Relaxed structures: Cs2PdHgCl6

Films of Cs2PdHgCl6 with (100) faces were cut to different thicknesses. Each has the bulk's composition, and bare surfaces. The in-plane lattice was held at the bulk's, and all atoms relaxed.

Cs2PdHgCl6 (I4/mmm), relaxed in HSE06:
{"group": "I4/mmm", "cell": {"a": 7.583, "c": 11.083}, "sites": [["Cl", "4e", 0, 0, 0.2089], ["Cl", "8h", 0.2158, 0.2158, 0.5], ["Cs", "4d", 0, 0.5, 0.25], ["Hg", "2a", 0, 0, 0], ["Pd", "2b", 0, 0, 0.5]]}

Cs2PdHgCl6 (I4/mmm), relaxed in PBEsol:
{"group": "I4/mmm", "cell": {"a": 7.394, "c": 10.529}, "sites": [["Cl", "4e", 0, 0, 0.2228], ["Cl", "8h", 0.2206, 0.2206, 0.5], ["Cs", "4d", 0, 0.5, 0.25], ["Hg", "2a", 0, 0, 0], ["Pd", "2b", 0, 0, 0.5]]}

The (100) surface of Cs2PdHgCl6 (I4/mmm), 3.7 Å film, relaxed in HSE06:
10
Lattice="7.582 0 0 0 11.0818 0 0 0 16.2621" pbc="T T F"
Cl 2.152 0 6.494
Cl 5.43 0 6.494
Pd 3.791 0 8.131
Cs 0 2.029 8.131
Cl 3.791 3.281 8.131
Hg 3.791 5.541 8.131
Cl 3.791 7.8 8.131
Cs 0 9.053 8.131
Cl 2.152 0 9.768
Cl 5.43 0 9.768

The (100) surface of Cs2PdHgCl6 (I4/mmm), 3.7 Å film, relaxed in PBEsol:
10
Lattice="7.3938 0 0 0 10.5294 0 0 0 16.2621" pbc="T T F"
Cl 2.073 0 6.498
Cl 5.321 0 6.498
Pd 3.697 0 8.131
Cs 0 2.027 8.131
Cl 3.697 2.978 8.131
Hg 3.697 5.265 8.131
Cl 3.697 7.552 8.131
Cs 0 8.503 8.131
Cl 2.073 0 9.764
Cl 5.321 0 9.764

The (100) surface of Cs2PdHgCl6 (I4/mmm), 3.7 Å film, relaxed in r2SCAN:
10
Lattice="7.4907 0 0 0 10.7565 0 0 0 16.2621" pbc="T T F"
Cl 2.105 0 6.481
Cl 5.386 0 6.481
Pd 3.745 0 8.131
Cs 0 2.066 8.131
Cl 3.745 3.088 8.131
Hg 3.745 5.378 8.131
Cl 3.745 7.668 8.131
Cs 0 8.69 8.131
Cl 2.105 0 9.781
Cl 5.386 0 9.781

The (100) surface of Cs2PdHgCl6 (I4/mmm), 7.4 Å film, relaxed in HSE06:
20
Lattice="7.582 0 0 0 11.0818 0 0 0 19.959" pbc="T T F"
Cl 2.159 0 7.052
Cl 5.423 0 7.052
Cl 3.791 3.266 7.348
Cl 3.791 7.816 7.348
Hg 3.791 5.541 7.467
Cs 0 2.357 8.383
Cs 0 8.724 8.383
Pd 3.791 0 8.66
Cl 1.649 5.541 9.639
Cl 5.933 5.541 9.639
Cl 2.142 0 10.32
Cl 5.44 0 10.32
Pd 0 5.541 11.299
Cs 3.791 3.184 11.576
Cs 3.791 7.898 11.576
Hg 0 0 12.492
Cl 0 2.275 12.611
Cl 0 8.807 12.611
Cl 1.632 5.541 12.907
Cl 5.95 5.541 12.907

The (100) surface of Cs2PdHgCl6 (I4/mmm), 7.4 Å film, relaxed in PBEsol:
20
Lattice="7.3938 0 0 0 10.5294 0 0 0 19.959" pbc="T T F"
Cl 2.061 0 6.842
Cl 5.333 0 6.842
Cl 3.697 2.971 7.74
Cl 3.697 7.559 7.74
Hg 3.697 5.265 7.817
Pd 3.697 0 8.434
Cs 0 2.292 8.37
Cs 0 8.237 8.37
Cl 1.618 5.265 9.86
Cl 5.776 5.265 9.86
Cl 2.079 0 10.099
Cl 5.315 0 10.099
Pd 0 5.265 11.525
Cs 3.697 2.972 11.589
Cs 3.697 7.557 11.589
Hg 0 0 12.142
Cl 0 2.294 12.219
Cl 0 8.236 12.219
Cl 1.636 5.265 13.117
Cl 5.758 5.265 13.117

The (100) surface of Cs2PdHgCl6 (I4/mmm), 7.4 Å film, relaxed in r2SCAN:
20
Lattice="7.4907 0 0 0 10.7565 0 0 0 19.959" pbc="T T F"
Cl 2.096 0 6.822
Cl 5.394 0 6.822
Cl 3.745 3.078 7.695
Cl 3.745 7.678 7.695
Hg 3.745 5.378 7.786
Cs 0 2.349 8.346
Cs 0 8.408 8.346
Pd 3.745 0 8.426
Cl 1.64 5.378 9.844
Cl 5.851 5.378 9.844
Cl 2.106 0 10.115
Cl 5.385 0 10.115
Pd 0 5.378 11.533
Cs 3.745 3.03 11.612
Cs 3.745 7.727 11.612
Hg 0 0 12.173
Cl 0 2.3 12.264
Cl 0 8.457 12.264
Cl 1.649 5.378 13.137
Cl 5.842 5.378 13.137

The (100) surface of Cs2PdHgCl6 (I4/mmm), 11.1 Å film, relaxed in HSE06:
30
Lattice="7.582 0 0 0 11.0818 0 0 0 23.6559" pbc="T T F"
Cl 2.147 0 6.495
Cl 5.435 0 6.495
Cl 3.791 3.26 7.911
Cl 3.791 7.821 7.911
Cs 0 2.298 8.05
Cs 0 8.783 8.05
Pd 3.791 0 8.091
Hg 3.791 5.541 8.102
Cl 2.154 0 9.762
Cl 5.428 0 9.762
Cl 1.635 5.541 10.179
Cl 5.947 5.541 10.179
Hg 0 0 11.828
Cl 0 2.328 11.828
Cs 3.791 2.738 11.828
Pd 0 5.541 11.828
Cs 3.791 8.344 11.828
Cl 0 8.754 11.828
Cl 1.635 5.541 13.477
Cl 5.947 5.541 13.477
Cl 2.154 0 13.894
Cl 5.428 0 13.894
Pd 3.791 0 15.565
Cs 0 2.298 15.606
Hg 3.791 5.541 15.554
Cs 0 8.783 15.606
Cl 3.791 3.26 15.745
Cl 3.791 7.821 15.745
Cl 2.147 0 17.161
Cl 5.435 0 17.161

The (100) surface of Cs2PdHgCl6 (I4/mmm), 11.1 Å film, relaxed in PBEsol:
30
Lattice="7.3938 0 0 0 10.5294 0 0 0 23.6559" pbc="T T F"
Cl 2.054 0 6.574
Cl 5.34 0 6.574
Cl 3.697 2.962 8.011
Cl 3.697 7.567 8.011
Pd 3.697 0 8.16
Cs 0 2.276 8.184
Hg 3.697 5.265 8.159
Cs 0 8.253 8.184
Cl 2.08 0 9.826
Cl 5.314 0 9.826
Cl 1.621 5.265 10.183
Cl 5.773 5.265 10.183
Hg 0 0 11.828
Cl 0 2.35 11.828
Cs 3.697 2.622 11.828
Pd 0 5.265 11.828
Cs 3.697 7.908 11.828
Cl 0 8.18 11.828
Cl 1.621 5.265 13.473
Cl 5.773 5.265 13.473
Cl 2.08 0 13.829
Cl 5.314 0 13.829
Pd 3.697 0 15.496
Cs 0 2.276 15.472
Hg 3.697 5.265 15.497
Cs 0 8.253 15.472
Cl 3.697 2.962 15.645
Cl 3.697 7.567 15.645
Cl 2.054 0 17.082
Cl 5.34 0 17.082

The (100) surface of Cs2PdHgCl6 (I4/mmm), 11.1 Å film, relaxed in r2SCAN:
30
Lattice="7.4907 0 0 0 10.7565 0 0 0 23.6559" pbc="T T F"
Cl 2.09 0 6.515
Cl 5.401 0 6.515
Cl 3.745 3.071 7.967
Cl 3.745 7.685 7.967
Pd 3.745 0 8.113
Cs 0 2.33 8.133
Hg 3.745 5.378 8.119
Cs 0 8.426 8.133
Cl 2.108 0 9.802
Cl 5.383 0 9.802
Cl 1.639 5.378 10.167
Cl 5.852 5.378 10.167
Hg 0 0 11.828
Cl 0 2.357 11.828
Cs 3.745 2.667 11.828
Pd 0 5.378 11.828
Cs 3.745 8.089 11.828
Cl 0 8.399 11.828
Cl 1.639 5.378 13.489
Cl 5.852 5.378 13.489
Cl 2.108 0 13.854
Cl 5.383 0 13.854
Pd 3.745 0 15.543
Cs 0 2.33 15.523
Hg 3.745 5.378 15.537
Cs 0 8.426 15.523
Cl 3.745 3.071 15.689
Cl 3.745 7.685 15.689
Cl 2.09 0 17.141
Cl 5.401 0 17.141

The (100) surface of Cs2PdHgCl6 (I4/mmm), 14.8 Å film, relaxed in HSE06:
40
Lattice="7.582 0 0 0 11.0818 0 0 0 27.3528" pbc="T T F"
Cl 2.149 0 6.582
Cl 5.433 0 6.582
Cl 3.791 3.26 7.689
Cl 3.791 7.821 7.689
Hg 3.791 5.541 7.852
Cs 0 2.316 8.086
Cs 0 8.766 8.086
Pd 3.791 0 8.18
Cl 2.148 0 9.848
Cl 5.434 0 9.848
Cl 1.632 5.541 9.928
Cl 5.95 5.541 9.928
Pd 0 5.541 11.575
Cs 3.791 2.777 11.733
Cs 3.791 8.304 11.733
Cl 0 2.317 11.948
Cl 0 8.765 11.948
Hg 0 0 11.979
Cl 1.636 5.541 13.214
Cl 5.946 5.541 13.214
Cl 2.155 0 14.139
Cl 5.427 0 14.139
Cl 3.791 3.224 15.405
Hg 3.791 5.541 15.374
Cl 3.791 7.858 15.405
Cs 0 2.763 15.62
Cs 0 8.318 15.62
Pd 3.791 0 15.778
Cl 2.159 0 17.425
Cl 5.423 0 17.425
Cl 1.643 5.541 17.505
Cl 5.939 5.541 17.505
Pd 0 5.541 19.172
Cs 3.791 3.225 19.267
Cs 3.791 7.857 19.267
Hg 0 0 19.5
Cl 0 2.28 19.664
Cl 0 8.801 19.664
Cl 1.642 5.541 20.771
Cl 5.94 5.541 20.771

The (100) surface of Cs2PdHgCl6 (I4/mmm), 14.8 Å film, relaxed in PBEsol:
40
Lattice="7.3938 0 0 0 10.5294 0 0 0 27.3528" pbc="T T F"
Cl 2.056 0 6.65
Cl 5.337 0 6.65
Cl 3.697 2.964 7.927
Cl 3.697 7.565 7.927
Hg 3.697 5.265 8.052
Pd 3.697 0 8.238
Cs 0 2.284 8.236
Cs 0 8.245 8.236
Cl 2.074 0 9.901
Cl 5.32 0 9.901
Cl 1.621 5.265 10.074
Cl 5.772 5.265 10.074
Pd 0 5.265 11.715
Cs 3.697 2.634 11.798
Cs 3.697 7.896 11.798
Cl 0 2.341 11.917
Cl 0 8.188 11.917
Hg 0 0 11.953
Cl 1.627 5.265 13.35
Cl 5.767 5.265 13.35
Cl 2.07 0 14.003
Cl 5.324 0 14.003
Cl 3.697 2.924 15.436
Hg 3.697 5.265 15.4
Cl 3.697 7.606 15.436
Pd 3.697 0 15.638
Cs 0 2.631 15.555
Cs 0 7.898 15.555
Cl 2.075 0 17.278
Cl 5.318 0 17.278
Cl 1.623 5.265 17.452
Cl 5.771 5.265 17.452
Cs 3.697 2.98 19.117
Pd 0 5.265 19.115
Cs 3.697 7.549 19.117
Hg 0 0 19.301
Cl 0 2.301 19.425
Cl 0 8.229 19.425
Cl 1.64 5.265 20.703
Cl 5.753 5.265 20.703

The (100) surface of Cs2PdHgCl6 (I4/mmm), 14.8 Å film, relaxed in r2SCAN:
40
Lattice="7.4907 0 0 0 10.7565 0 0 0 27.3528" pbc="T T F"
Cl 2.092 0 6.569
Cl 5.399 0 6.569
Cl 3.745 3.073 7.858
Cl 3.745 7.684 7.858
Hg 3.745 5.378 7.987
Pd 3.745 0 8.17
Cs 0 2.338 8.162
Cs 0 8.418 8.162
Cl 2.102 0 9.855
Cl 5.389 0 9.855
Cl 1.639 5.378 10.03
Cl 5.851 5.378 10.03
Pd 0 5.378 11.687
Cs 3.745 2.685 11.775
Cs 3.745 8.071 11.775
Hg 0 0 11.925
Cl 0 2.347 11.9
Cl 0 8.41 11.9
Cl 1.642 5.378 13.336
Cl 5.848 5.378 13.336
Cl 2.103 0 14.017
Cl 5.388 0 14.017
Hg 3.745 5.378 15.428
Cl 3.745 3.031 15.453
Cl 3.745 7.725 15.453
Cs 0 2.693 15.578
Cs 0 8.064 15.578
Pd 3.745 0 15.666
Cl 2.106 0 17.323
Cl 5.385 0 17.323
Cl 1.643 5.378 17.498
Cl 5.847 5.378 17.498
Cs 3.745 3.04 19.191
Pd 0 5.378 19.183
Cs 3.745 7.716 19.191
Hg 0 0 19.366
Cl 0 2.306 19.495
Cl 0 8.451 19.495
Cl 1.653 5.378 20.783
Cl 5.837 5.378 20.783
